Relaxed structures: Ba2SrTi3O9

Biaxial strain was applied to Ba2SrTi3O9 in the (001) plane. Positive strain is tensile. The atoms and the rest of the lattice relaxed, so that the only stress is the imposed one.

Ba2SrTi3O9 (Pm), relaxed in PBEsol (GPAW):
{"group": "Pm", "cell": {"a": 3.976, "b": 3.944, "c": 11.919, "beta": 90.14}, "sites": [["Ba", "1a", 0.0007, 0, 0.9971], ["Ba", "1a", 0.0017, 0, 0.3352], ["O", "1a", 0.4879, 0, 0.8307], ["O", "1a", 0.4896, 0, 0.51], ["O", "1a", 0.4898, 0, 0.1701], ["O", "1b", 0.4844, 0.5, 0.6698], ["O", "1b", 0.4917, 0.5, 0.0034], ["O", "1b", 0.4922, 0.5, 0.3407], ["O", "1b", 0.9855, 0.5, 0.8298], ["O", "1b", 0.9862, 0.5, 0.1697], ["O", "1b", 0.9863, 0.5, 0.51], ["Sr", "1a", 0.0093, 0, 0.6648], ["Ti", "1b", 0.5107, 0.5, 0.1627], ["Ti", "1b", 0.5109, 0.5, 0.8253], ["Ti", "1b", 0.5129, 0.5, 0.5008]]}

Ba2SrTi3O9 (Pm), -2.4% biaxial strain in the (001) plane, relaxed in r2SCAN (VASP):
{"group": "Pm", "cell": {"a": 3.899, "b": 3.861, "c": 12.435, "beta": 90.03}, "sites": [["Ba", "1a", 0.9956, 0, 0.6675], ["Ba", "1a", 0.9958, 0, 0.0067], ["O", "1a", 0.4963, 0, 0.4866], ["O", "1a", 0.4964, 0, 0.8273], ["O", "1a", 0.4967, 0, 0.1673], ["O", "1b", 0.496, 0.5, 0.652], ["O", "1b", 0.4962, 0.5, 0.9914], ["O", "1b", 0.4964, 0.5, 0.3278], ["O", "1b", 0.9963, 0.5, 0.8286], ["O", "1b", 0.9965, 0.5, 0.4874], ["O", "1b", 0.9965, 0.5, 0.169], ["Sr", "1a", 0.9952, 0, 0.3403], ["Ti", "1b", 0.4951, 0.5, 0.5028], ["Ti", "1b", 0.4952, 0.5, 0.8431], ["Ti", "1b", 0.4954, 0.5, 0.1819]]}

Ba2SrTi3O9 (Pm), -2.4% biaxial strain in the (001) plane, relaxed in PBEsol (GPAW):
{"group": "Pm", "cell": {"a": 3.881, "b": 3.849, "c": 12.349, "beta": 90.02}, "sites": [["Ba", "1a", 0.9957, 0, 0.6675], ["Ba", "1a", 0.9958, 0, 0.0065], ["O", "1a", 0.4963, 0, 0.4865], ["O", "1a", 0.4964, 0, 0.1669], ["O", "1a", 0.4965, 0, 0.8272], ["O", "1b", 0.496, 0.5, 0.653], ["O", "1b", 0.4961, 0.5, 0.9922], ["O", "1b", 0.4963, 0.5, 0.3284], ["O", "1b", 0.9962, 0.5, 0.4873], ["O", "1b", 0.9962, 0.5, 0.1686], ["O", "1b", 0.9964, 0.5, 0.8284], ["Sr", "1a", 0.9954, 0, 0.3403], ["Ti", "1b", 0.4954, 0.5, 0.8429], ["Ti", "1b", 0.4954, 0.5, 0.5027], ["Ti", "1b", 0.4956, 0.5, 0.1814]]}

Ba2SrTi3O9 (Pm), -1.2% biaxial strain in the (001) plane, relaxed in r2SCAN (VASP):
{"group": "Pm", "cell": {"a": 3.947, "b": 3.909, "c": 12.199, "beta": 90.01}, "sites": [["Ba", "1a", 0.9959, 0, 0.3338], ["Ba", "1a", 0.9961, 0, 0.9952], ["O", "1a", 0.4957, 0, 0.1714], ["O", "1a", 0.4959, 0, 0.8318], ["O", "1a", 0.4959, 0, 0.5117], ["O", "1b", 0.4959, 0.5, 0.345], ["O", "1b", 0.496, 0.5, 0.6714], ["O", "1b", 0.4961, 0.5, 0.0067], ["O", "1b", 0.9959, 0.5, 0.1706], ["O", "1b", 0.9959, 0.5, 0.5113], ["O", "1b", 0.9959, 0.5, 0.8306], ["Sr", "1a", 0.9962, 0, 0.6622], ["Ti", "1b", 0.496, 0.5, 0.1591], ["Ti", "1b", 0.4961, 0.5, 0.4983], ["Ti", "1b", 0.4962, 0.5, 0.821]]}

Ba2SrTi3O9 (Pm), -1.2% biaxial strain in the (001) plane, relaxed in PBEsol (GPAW):
{"group": "Pm", "cell": {"a": 3.929, "b": 3.896, "c": 12.115, "beta": 90.0}, "sites": [["Ba", "1a", 0.996, 0, 0.9954], ["Ba", "1a", 0.9961, 0, 0.3339], ["O", "1a", 0.4958, 0, 0.8319], ["O", "1a", 0.4958, 0, 0.5118], ["O", "1a", 0.4959, 0, 0.1715], ["O", "1b", 0.4958, 0.5, 0.6709], ["O", "1b", 0.4959, 0.5, 0.0058], ["O", "1b", 0.496, 0.5, 0.3439], ["O", "1b", 0.9958, 0.5, 0.8307], ["O", "1b", 0.9958, 0.5, 0.5113], ["O", "1b", 0.9959, 0.5, 0.1707], ["Sr", "1a", 0.9962, 0, 0.6624], ["Ti", "1b", 0.4961, 0.5, 0.1596], ["Ti", "1b", 0.4962, 0.5, 0.8217], ["Ti", "1b", 0.4963, 0.5, 0.4986]]}

Ba2SrTi3O9 (Pm), +1.2% biaxial strain in the (001) plane, relaxed in r2SCAN (VASP):
{"group": "Pm", "cell": {"a": 4.043, "b": 4.004, "c": 11.814, "beta": 90.0}, "sites": [["Ba", "1a", 0.0049, 0, 0.999], ["Ba", "1a", 0.005, 0, 0.3369], ["O", "1a", 0.4884, 0, 0.8287], ["O", "1a", 0.4887, 0, 0.5074], ["O", "1a", 0.4894, 0, 0.168], ["O", "1b", 0.4764, 0.5, 0.668], ["O", "1b", 0.4882, 0.5, 0.9996], ["O", "1b", 0.4884, 0.5, 0.3365], ["O", "1b", 0.978, 0.5, 0.8279], ["O", "1b", 0.9782, 0.5, 0.168], ["O", "1b", 0.9782, 0.5, 0.5082], ["Sr", "1a", 0.0164, 0, 0.668], ["Ti", "1b", 0.5194, 0.5, 0.1679], ["Ti", "1b", 0.5199, 0.5, 0.8305], ["Ti", "1b", 0.52, 0.5, 0.5054]]}

Ba2SrTi3O9 (Pm), +1.2% biaxial strain in the (001) plane, relaxed in PBEsol (GPAW):
{"group": "Pmm2", "cell": {"a": 3.991, "b": 11.765, "c": 4.024}, "sites": [["Ba", "2g", 0, 0.331, 0.0045], ["O", "1b", 0, 0.5, 0.4893], ["O", "1c", 0.5, 0, 0.4747], ["O", "1d", 0.5, 0.5, 0.98], ["O", "2g", 0, 0.1606, 0.4884], ["O", "2h", 0.5, 0.1599, 0.9798], ["O", "2h", 0.5, 0.3316, 0.4877], ["Sr", "1a", 0, 0, 0.0188], ["Ti", "1d", 0.5, 0.5, 0.5179], ["Ti", "2h", 0.5, 0.1626, 0.5192]]}

Ba2SrTi3O9 (Pm), +2.4% biaxial strain in the (001) plane, relaxed in r2SCAN (VASP) (doubtful):
{"group": "Pmm2", "cell": {"a": 4.051, "b": 11.723, "c": 4.091}, "sites": [["Ba", "2g", 0, 0.3311, 0.0077], ["O", "1b", 0, 0.5, 0.4902], ["O", "1c", 0.5, 0, 0.469], ["O", "1d", 0.5, 0.5, 0.9734], ["O", "2g", 0, 0.1607, 0.4893], ["O", "2h", 0.5, 0.1598, 0.9732], ["O", "2h", 0.5, 0.3316, 0.4848], ["Sr", "1a", 0, 0, 0.024], ["Ti", "1d", 0.5, 0.5, 0.5238], ["Ti", "2h", 0.5, 0.1627, 0.5245]]}

Ba2SrTi3O9 (Pm), +2.4% biaxial strain in the (001) plane, relaxed in PBEsol (GPAW):
{"group": "Pmm2", "cell": {"a": 4.038, "b": 11.676, "c": 4.072}, "sites": [["Ba", "2g", 0, 0.3311, 0.0073], ["O", "1b", 0, 0.5, 0.4901], ["O", "1c", 0.5, 0, 0.4665], ["O", "1d", 0.5, 0.5, 0.975], ["O", "2g", 0, 0.1607, 0.4892], ["O", "2h", 0.5, 0.16, 0.9748], ["O", "2h", 0.5, 0.3316, 0.4838], ["Sr", "1a", 0, 0, 0.0275], ["Ti", "1d", 0.5, 0.5, 0.5226], ["Ti", "2h", 0.5, 0.1627, 0.5239]]}

Ba2SrTi3O9 (Pm), +2.4% biaxial strain in the (001) plane, other dimensions held, relaxed in r2SCAN (VASP):
{"group": "Pm", "cell": {"a": 4.091, "b": 4.051, "c": 11.989, "beta": 90.18}, "sites": [["Ba", "1a", 0.0066, 0, 0.9971], ["Ba", "1a", 0.0082, 0, 0.3351], ["O", "1a", 0.4852, 0, 0.8307], ["O", "1a", 0.4882, 0, 0.1699], ["O", "1a", 0.4885, 0, 0.5097], ["O", "1b", 0.4739, 0.5, 0.6704], ["O", "1b", 0.4876, 0.5, 0.0043], ["O", "1b", 0.4885, 0.5, 0.3417], ["O", "1b", 0.9721, 0.5, 0.8293], ["O", "1b", 0.9732, 0.5, 0.1694], ["O", "1b", 0.9742, 0.5, 0.5099], ["Sr", "1a", 0.0233, 0, 0.6646], ["Ti", "1b", 0.5222, 0.5, 0.8248], ["Ti", "1b", 0.5231, 0.5, 0.1624], ["Ti", "1b", 0.5249, 0.5, 0.5007]]}

Ba2SrTi3O9 (Pm), +2.4% biaxial strain in the (001) plane, other dimensions held, relaxed in PBEsol (GPAW):
{"group": "Pm", "cell": {"a": 4.072, "b": 4.038, "c": 11.922, "beta": 90.15}, "sites": [["Ba", "1a", 0.0062, 0, 0.9974], ["Ba", "1a", 0.0078, 0, 0.3353], ["O", "1a", 0.4847, 0, 0.8306], ["O", "1a", 0.488, 0, 0.1698], ["O", "1a", 0.4882, 0, 0.5094], ["O", "1b", 0.4715, 0.5, 0.6699], ["O", "1b", 0.4865, 0.5, 0.0034], ["O", "1b", 0.4875, 0.5, 0.3407], ["O", "1b", 0.9734, 0.5, 0.8294], ["O", "1b", 0.9746, 0.5, 0.1694], ["O", "1b", 0.9756, 0.5, 0.5097], ["Sr", "1a", 0.0276, 0, 0.6649], ["Ti", "1b", 0.5216, 0.5, 0.8258], ["Ti", "1b", 0.5219, 0.5, 0.1632], ["Ti", "1b", 0.5244, 0.5, 0.5013]]}
